Relaxed structures: ThNiIn

The amount of Pt in ThNiIn was varied, by putting it in place of one Ni atom (next to 3 In and 6 Th) in cells of 27 and 18 atoms. In each cell the atoms and the lattice relaxed.

Pt substituting for Ni (next to 3 In and 6 Th) in ThNiIn (P-62m), 11.1% Pt, relaxed in r2SCAN:
{"group": "R3", "cell": {"a": 12.77, "c": 12.431}, "sites": [["In", "9b", 0.076, 0.492, 0.667], ["In", "9b", 0.0803, 0.2518, 0.6672], ["In", "9b", 0.0809, 0.2517, 0.3326], ["Ni", "3a", 0, 0, 0.333], ["Ni", "3a", 0, 0, 0.6669], ["Ni", "9b", 0.0002, 0.3346, 0.1667], ["Ni", "9b", 0.0014, 0.6676, 0.3334], ["Pt", "3a", 0, 0, 0.9998], ["Th", "9b", 0.1919, 0.7215, 0.8335], ["Th", "9b", 0.1924, 0.7227, 0.4993], ["Th", "9b", 0.1927, 0.1381, 0.5005]]}

Pt substituting for Ni (next to 3 In and 6 Th) in ThNiIn (P-62m), 11.1% Pt, relaxed in PBEsol:
{"group": "R3", "cell": {"a": 12.616, "c": 12.349}, "sites": [["In", "9b", 0.0762, 0.4927, 0.667], ["In", "9b", 0.0807, 0.2515, 0.6672], ["In", "9b", 0.0812, 0.2514, 0.3326], ["Ni", "3a", 0, 0, 0.3332], ["Ni", "3a", 0, 0, 0.6669], ["Ni", "9b", 0.0003, 0.3348, 0.1667], ["Ni", "9b", 0.0013, 0.6675, 0.3334], ["Pt", "3a", 0, 0, 0.9997], ["Th", "9b", 0.1921, 0.7219, 0.8335], ["Th", "9b", 0.1926, 0.7229, 0.4992], ["Th", "9b", 0.1928, 0.1379, 0.5005]]}

Pt substituting for Ni (next to 3 In and 6 Th) in ThNiIn (P-62m), 16.7% Pt, relaxed in r2SCAN:
{"group": "P-6", "cell": {"a": 7.394, "c": 8.279}, "sites": [["In", "3j", 0.0069, 0.2432, 0], ["In", "3k", 0.243, 0.002, 0.5], ["Ni", "1c", "1/3", "2/3", 0], ["Ni", "1d", "1/3", "2/3", 0.5], ["Ni", "1f", "2/3", "1/3", 0.5], ["Ni", "2g", 0, 0, 0.2505], ["Pt", "1e", "2/3", "1/3", 0], ["Th", "6l", 0.0031, 0.5842, 0.252]]}

Pt substituting for Ni (next to 3 In and 6 Th) in ThNiIn (P-62m), 16.7% Pt, relaxed in PBEsol:
{"group": "P-6", "cell": {"a": 7.301, "c": 8.232}, "sites": [["In", "3j", 0.0073, 0.2445, 0], ["In", "3k", 0.2441, 0.0019, 0.5], ["Ni", "1c", "1/3", "2/3", 0], ["Ni", "1d", "1/3", "2/3", 0.5], ["Ni", "1f", "2/3", "1/3", 0.5], ["Ni", "2g", 0, 0, 0.2506], ["Pt", "1e", "2/3", "1/3", 0], ["Th", "6l", 0.003, 0.5846, 0.2521]]}
